Relaxed structures: Y3As2Bi

The As and Bi atoms of Y3As2Bi were arranged in different patterns on the sites that they share. All patterns used one cell of 12 atoms with 6 of these sites, and the atoms and the lattice relaxed.

Y3As2Bi (P-3m1), P-3m1 order with 33% unlike pairs, relaxed in r2SCAN (VASP):
{"group": "P-3m1", "cell": {"a": 4.207, "c": 10.484}, "sites": [["As", "2d", "1/3", "2/3", 0.1586], ["Bi", "1b", 0, 0, 0.5], ["Y", "1a", 0, 0, 0], ["Y", "2d", "1/3", "2/3", 0.6872]]}

Y3As2Bi (P-3m1), P-3m1 order with 33% unlike pairs, relaxed in PBEsol (VASP):
{"group": "P-3m1", "cell": {"a": 4.136, "c": 10.434}, "sites": [["As", "2d", "1/3", "2/3", 0.842], ["Bi", "1b", 0, 0, 0.5], ["Y", "1a", 0, 0, 0], ["Y", "2d", "1/3", "2/3", 0.3098]]}

Y3As2Bi (P-3m1), P-3m1 order with 17% unlike pairs, relaxed in r2SCAN (VASP):
{"group": "P-3m1", "cell": {"a": 4.209, "c": 20.954}, "sites": [["As", "2c", 0, 0, 0.2626], ["As", "2d", "1/3", "2/3", 0.421], ["Bi", "2d", "1/3", "2/3", 0.9081], ["Y", "1a", 0, 0, 0], ["Y", "1b", 0, 0, 0.5], ["Y", "2d", "1/3", "2/3", 0.1866], ["Y", "2d", "1/3", "2/3", 0.6569]]}

Y3As2Bi (P-3m1), P-3m1 order with 17% unlike pairs, relaxed in PBEsol (VASP):
{"group": "P-3m1", "cell": {"a": 4.149, "c": 20.761}, "sites": [["As", "2c", 0, 0, 0.2636], ["As", "2d", "1/3", "2/3", 0.4213], ["Bi", "2d", "1/3", "2/3", 0.9074], ["Y", "1a", 0, 0, 0], ["Y", "1b", 0, 0, 0.5], ["Y", "2d", "1/3", "2/3", 0.1884], ["Y", "2d", "1/3", "2/3", 0.6559]]}
